Relaxed structures: MgRhPdGa

One point defect at a time was put into MgRhPdGa: Mg vacancy; Rh vacancy. The perfect cell has 32 atoms. Its lattice was held, and the atoms relaxed.

MgRhPdGa (F-43m), relaxed in PBEsol (VASP):
{"group": "F-43m", "cell": {"a": 6.096}, "sites": [["Ga", "4b", 0, 0, 0.5], ["Mg", "4a", 0, 0, 0], ["Pd", "4c", 0.25, 0.25, 0.25], ["Rh", "4d", 0.25, 0.25, 0.75]]}

MgRhPdGa (F-43m), relaxed in LDA (our DFT code):
{"group": "F-43m", "cell": {"a": 6.033}, "sites": [["Ga", "4b", 0, 0, 0.5], ["Mg", "4a", 0, 0, 0], ["Pd", "4c", 0.25, 0.25, 0.25], ["Rh", "4d", 0.25, 0.25, 0.75]]}

MgRhPdGa (F-43m), relaxed in r2SCAN+D3(BJ) (our DFT code):
{"group": "F-43m", "cell": {"a": 6.078}, "sites": [["Ga", "4b", 0, 0, 0.5], ["Mg", "4a", 0, 0, 0], ["Pd", "4c", 0.25, 0.25, 0.25], ["Rh", "4d", 0.25, 0.25, 0.75]]}

A neutral Mg vacancy in MgRhPdGa (F-43m), 32-atom cell, relaxed in r2SCAN (our DFT code):
{"group": "F-43m", "cell": {"a": 12.231}, "sites": [["Ga", "4c", 0.25, 0.25, 0.25], ["Ga", "4d", 0.25, 0.25, 0.75], ["Ga", "24f", 0, 0, 0.2467], ["Mg", "4b", 0, 0, 0.5], ["Mg", "24g", 0.0003, 0.25, 0.75], ["Pd", "16e", 0.1224, 0.1224, 0.8776], ["Pd", "16e", 0.1248, 0.1248, 0.3752], ["Rh", "16e", 0.1232, 0.1232, 0.1232], ["Rh", "16e", 0.1246, 0.1246, 0.6246]]}

A neutral Mg vacancy in MgRhPdGa (F-43m), 32-atom cell, relaxed in PBEsol (VASP):
{"group": "F-43m", "cell": {"a": 12.191}, "sites": [["Ga", "4c", 0.25, 0.25, 0.25], ["Ga", "4d", 0.25, 0.25, 0.75], ["Ga", "24f", 0, 0, 0.247], ["Mg", "4b", 0, 0, 0.5], ["Mg", "24g", 0.0003, 0.25, 0.75], ["Pd", "16e", 0.122, 0.122, 0.878], ["Pd", "16e", 0.1248, 0.1248, 0.3752], ["Rh", "16e", 0.1228, 0.1228, 0.1228], ["Rh", "16e", 0.1247, 0.1247, 0.6247]]}

A neutral Mg vacancy in MgRhPdGa (F-43m), 32-atom cell, relaxed in LDA (our DFT code):
{"group": "F-43m", "cell": {"a": 12.066}, "sites": [["Ga", "4c", 0.25, 0.25, 0.25], ["Ga", "4d", 0.25, 0.25, 0.75], ["Ga", "24f", 0, 0, 0.2468], ["Mg", "4b", 0, 0, 0.5], ["Mg", "24g", 0.0003, 0.25, 0.75], ["Pd", "16e", 0.1222, 0.1222, 0.8778], ["Pd", "16e", 0.1248, 0.1248, 0.3752], ["Rh", "16e", 0.123, 0.123, 0.123], ["Rh", "16e", 0.1247, 0.1247, 0.6247]]}

A neutral Mg vacancy in MgRhPdGa (F-43m), 32-atom cell, relaxed in r2SCAN+D3(BJ) (our DFT code):
{"group": "F-43m", "cell": {"a": 12.157}, "sites": [["Ga", "4c", 0.25, 0.25, 0.25], ["Ga", "4d", 0.25, 0.25, 0.75], ["Ga", "24f", 0, 0, 0.2469], ["Mg", "4b", 0, 0, 0.5], ["Mg", "24g", 0.0003, 0.25, 0.75], ["Pd", "16e", 0.1222, 0.1222, 0.8778], ["Pd", "16e", 0.1248, 0.1248, 0.3752], ["Rh", "16e", 0.123, 0.123, 0.123], ["Rh", "16e", 0.1247, 0.1247, 0.6247]]}

A neutral Rh vacancy in MgRhPdGa (F-43m), 32-atom cell, relaxed in r2SCAN (our DFT code):
{"group": "F-43m", "cell": {"a": 12.231}, "sites": [["Ga", "16e", 0.1239, 0.1239, 0.8761], ["Ga", "16e", 0.1253, 0.1253, 0.3747], ["Mg", "16e", 0.1251, 0.1251, 0.1251], ["Mg", "16e", 0.1314, 0.1314, 0.6314], ["Pd", "4a", 0, 0, 0], ["Pd", "4b", 0, 0, 0.5], ["Pd", "24g", 0.0025, 0.25, 0.25], ["Rh", "4c", 0.25, 0.25, 0.25], ["Rh", "24f", 0, 0, 0.2511]]}

A neutral Rh vacancy in MgRhPdGa (F-43m), 32-atom cell, relaxed in PBEsol (VASP):
{"group": "F-43m", "cell": {"a": 12.191}, "sites": [["Ga", "16e", 0.1239, 0.1239, 0.8761], ["Ga", "16e", 0.1251, 0.1251, 0.3749], ["Mg", "16e", 0.125, 0.125, 0.125], ["Mg", "16e", 0.132, 0.132, 0.632], ["Pd", "4a", 0, 0, 0], ["Pd", "4b", 0, 0, 0.5], ["Pd", "24g", 0.003, 0.25, 0.25], ["Rh", "4c", 0.25, 0.25, 0.25], ["Rh", "24f", 0, 0, 0.2514]]}

A neutral Rh vacancy in MgRhPdGa (F-43m), 32-atom cell, relaxed in LDA (our DFT code):
{"group": "F-43m", "cell": {"a": 12.066}, "sites": [["Ga", "16e", 0.1241, 0.1241, 0.8759], ["Ga", "16e", 0.1251, 0.1251, 0.3749], ["Mg", "16e", 0.125, 0.125, 0.125], ["Mg", "16e", 0.132, 0.132, 0.632], ["Pd", "4a", 0, 0, 0], ["Pd", "4b", 0, 0, 0.5], ["Pd", "24g", 0.0029, 0.25, 0.25], ["Rh", "4c", 0.25, 0.25, 0.25], ["Rh", "24f", 0, 0, 0.2514]]}

A neutral Rh vacancy in MgRhPdGa (F-43m), 32-atom cell, relaxed in r2SCAN+D3(BJ) (our DFT code):
{"group": "F-43m", "cell": {"a": 12.157}, "sites": [["Ga", "16e", 0.1244, 0.1244, 0.8756], ["Ga", "16e", 0.1253, 0.1253, 0.3747], ["Mg", "16e", 0.125, 0.125, 0.125], ["Mg", "16e", 0.1317, 0.1317, 0.6317], ["Pd", "4a", 0, 0, 0], ["Pd", "4b", 0, 0, 0.5], ["Pd", "24g", 0.0024, 0.25, 0.25], ["Rh", "4c", 0.25, 0.25, 0.25], ["Rh", "24f", 0, 0, 0.2512]]}
